Relaxed structures: CdSnAs2

In CdSnAs2, one Cd atom in 8 was replaced by Mg, Co or W. All runs used one cell of 32 atoms, in which the atoms and the lattice relaxed.

CdSnAs2 (I-42d), relaxed in r2SCAN0:
{"group": "I-42d", "cell": {"a": 6.104, "c": 11.942}, "sites": [["As", "8d", 0.2434, 0.75, 0.625], ["Cd", "4a", 0, 0, 0], ["Sn", "4b", 0, 0, 0.5]]}

Mg substituting for Cd in CdSnAs2 (I-42d), 1 in 8, relaxed in r2SCAN:
{"group": "I-4", "cell": {"a": 8.688, "c": 23.971}, "sites": [["As", "8g", 0.0015, 0.2524, 0.9373], ["As", "8g", 0.0018, 0.7519, 0.1872], ["As", "8g", 0.0018, 0.7526, 0.6876], ["As", "8g", 0.0049, 0.2501, 0.4387], ["Cd", "2a", 0, 0, 0], ["Cd", "2c", 0, 0.5, 0.25], ["Cd", "2d", 0, 0.5, 0.75], ["Cd", "8g", 0.2469, 0.7503, 0.3757], ["Mg", "2b", 0, 0, 0.5], ["Sn", "4e", 0, 0, 0.2496], ["Sn", "4f", 0, 0.5, 0.5], ["Sn", "8g", 0.2496, 0.2502, 0.875]]}

Mg substituting for Cd in CdSnAs2 (I-42d), 1 in 8, relaxed in PBEsol:
{"group": "I-4", "cell": {"a": 8.647, "c": 23.886}, "sites": [["As", "8g", 0.0001, 0.2495, 0.1873], ["As", "8g", 0.0001, 0.7493, 0.9374], ["As", "8g", 0.0003, 0.7508, 0.6875], ["As", "8g", 0.0032, 0.2496, 0.4382], ["Cd", "2a", 0, 0, 0], ["Cd", "2c", 0, 0.5, 0.25], ["Cd", "2d", 0, 0.5, 0.75], ["Cd", "8g", 0.2473, 0.7503, 0.3757], ["Mg", "2b", 0, 0, 0.5], ["Sn", "4e", 0, 0, 0.2498], ["Sn", "4f", 0, 0.5, 0.5], ["Sn", "8g", 0.2494, 0.2497, 0.8749]]}

Mg substituting for Cd in CdSnAs2 (I-42d), 1 in 8, relaxed in r2SCAN0:
{"group": "I-4", "cell": {"a": 8.625, "c": 23.868}, "sites": [["As", "8g", 0.0025, 0.7528, 0.1872], ["As", "8g", 0.0026, 0.2533, 0.9374], ["As", "8g", 0.0028, 0.7535, 0.6876], ["As", "8g", 0.0057, 0.251, 0.4386], ["Cd", "2a", 0, 0, 0], ["Cd", "2c", 0, 0.5, 0.25], ["Cd", "2d", 0, 0.5, 0.75], ["Cd", "8g", 0.2473, 0.7504, 0.3758], ["Mg", "2b", 0, 0, 0.5], ["Sn", "4e", 0, 0, 0.2497], ["Sn", "4f", 0, 0.5, 0], ["Sn", "8g", 0.2497, 0.25, 0.8749]]}

Co substituting for Cd in CdSnAs2 (I-42d), 1 in 8, relaxed in r2SCAN:
{"group": "I-4", "cell": {"a": 8.626, "c": 23.775}, "sites": [["As", "8g", 0.0003, 0.756, 0.6891], ["As", "8g", 0.0025, 0.7785, 0.4479], ["As", "8g", 0.0027, 0.2536, 0.9371], ["As", "8g", 0.0045, 0.7448, 0.1831], ["Cd", "2a", 0, 0, 0], ["Cd", "2c", 0, 0.5, 0.25], ["Cd", "2d", 0, 0.5, 0.75], ["Cd", "8g", 0.2443, 0.7543, 0.3771], ["Co", "2b", 0, 0, 0.5], ["Sn", "4e", 0, 0, 0.2448], ["Sn", "4f", 0, 0.5, 0.0004], ["Sn", "8g", 0.2408, 0.7587, 0.6218]]}

Co substituting for Cd in CdSnAs2 (I-42d), 1 in 8, relaxed in PBEsol:
{"group": "I-4", "cell": {"a": 8.572, "c": 23.698}, "sites": [["As", "8g", 0.0011, 0.2456, 0.689], ["As", "8g", 0.0013, 0.2524, 0.9372], ["As", "8g", 0.0035, 0.7432, 0.1831], ["As", "8g", 0.006, 0.7812, 0.448], ["Cd", "2a", 0, 0, 0], ["Cd", "2c", 0, 0.5, 0.25], ["Cd", "2d", 0, 0.5, 0.75], ["Cd", "8g", 0.2451, 0.7539, 0.3768], ["Co", "2b", 0, 0, 0.5], ["Sn", "4e", 0, 0, 0.2448], ["Sn", "4f", 0, 0.5, 0.0011], ["Sn", "8g", 0.2402, 0.2407, 0.3785]]}

W substituting for Cd in CdSnAs2 (I-42d), 1 in 8, relaxed in r2SCAN:
{"group": "I-4", "cell": {"a": 8.64, "c": 24.191}, "sites": [["As", "8g", 0.0009, 0.7537, 0.6893], ["As", "8g", 0.0009, 0.7479, 0.1855], ["As", "8g", 0.002, 0.7698, 0.4425], ["As", "8g", 0.0051, 0.2516, 0.9365], ["Cd", "2a", 0, 0, 0], ["Cd", "2c", 0, 0.5, 0.25], ["Cd", "2d", 0, 0.5, 0.75], ["Cd", "8g", 0.2451, 0.2518, 0.6247], ["Sn", "4e", 0, 0, 0.2471], ["Sn", "4f", 0, 0.5, 0.5015], ["Sn", "8g", 0.2451, 0.2455, 0.3751], ["W", "2b", 0, 0, 0.5]]}

W substituting for Cd in CdSnAs2 (I-42d), 1 in 8, relaxed in PBEsol:
{"group": "I-4", "cell": {"a": 8.598, "c": 24.085}, "sites": [["As", "8g", 0.0007, 0.2538, 0.1855], ["As", "8g", 0.0009, 0.2478, 0.6894], ["As", "8g", 0.004, 0.25, 0.9366], ["As", "8g", 0.0042, 0.7712, 0.4424], ["Cd", "2a", 0, 0, 0], ["Cd", "2c", 0, 0.5, 0.25], ["Cd", "2d", 0, 0.5, 0.75], ["Cd", "8g", 0.2452, 0.2525, 0.6247], ["Sn", "4e", 0, 0, 0.2469], ["Sn", "4f", 0, 0.5, 0.5012], ["Sn", "8g", 0.2447, 0.2453, 0.3751], ["W", "2b", 0, 0, 0.5]]}
